Relaxed structures: LaNi5

One point defect at a time was put into LaNi5: Ni vacancy (6-fold site); La vacancy. The perfect cell has 36 atoms. Its lattice was held, and the atoms relaxed.

A neutral Ni vacancy (6-fold site) in LaNi5 (P6/mmm), 36-atom cell, spin-polarized, relaxed in PBEsol:
{"group": "P-62m", "cell": {"a": 8.515, "c": 7.842}, "sites": [["La", "3f", 0, 0.6904, 0], ["La", "3g", 0, 0.6682, 0.5], ["Ni", "1b", 0, 0, 0.5], ["Ni", "2c", "1/3", "2/3", 0], ["Ni", "2d", "1/3", "2/3", 0.5], ["Ni", "3f", 0, 0.3511, 0], ["Ni", "3g", 0, 0.3368, 0.5], ["Ni", "6i", 0, 0.1674, 0.2504], ["Ni", "12l", 0.1661, 0.5023, 0.2498]]}

A neutral Ni vacancy (6-fold site) in LaNi5 (P6/mmm), 36-atom cell, spin-polarized, relaxed in r2SCAN (doubtful):
{"group": "P-62m", "cell": {"a": 8.588, "c": 7.884}, "sites": [["La", "3f", 0, 0.6912, 0], ["La", "3g", 0, 0.6681, 0.5], ["Ni", "1b", 0, 0, 0.5], ["Ni", "2c", "1/3", "2/3", 0], ["Ni", "2d", "1/3", "2/3", 0.5], ["Ni", "3f", 0, 0.3502, 0], ["Ni", "3g", 0, 0.3382, 0.5], ["Ni", "6i", 0, 0.1676, 0.2524], ["Ni", "12l", 0.1662, 0.5025, 0.2495]]}

A neutral La vacancy in LaNi5 (P6/mmm), 36-atom cell, spin-polarized, relaxed in PBEsol:
{"group": "P6/mmm", "cell": {"a": 8.515, "c": 7.842}, "sites": [["La", "1b", 0, 0, 0.5], ["La", "2c", "1/3", "2/3", 0], ["La", "2d", "1/3", "2/3", 0.5], ["Ni", "6i", 0, 0.5, 0.233], ["Ni", "6j", 0, 0.295, 0], ["Ni", "6k", 0, 0.346, 0.5], ["Ni", "12o", 0.1664, 0.3327, 0.2556]]}

A neutral La vacancy in LaNi5 (P6/mmm), 36-atom cell, spin-polarized, relaxed in r2SCAN (doubtful):
{"group": "P6/mmm", "cell": {"a": 8.588, "c": 7.884}, "sites": [["La", "1b", 0, 0, 0.5], ["La", "2c", "1/3", "2/3", 0], ["La", "2d", "1/3", "2/3", 0.5], ["Ni", "6i", 0, 0.5, 0.2346], ["Ni", "6j", 0, 0.2925, 0], ["Ni", "6k", 0, 0.3432, 0.5], ["Ni", "12o", 0.1667, 0.3334, 0.2549]]}
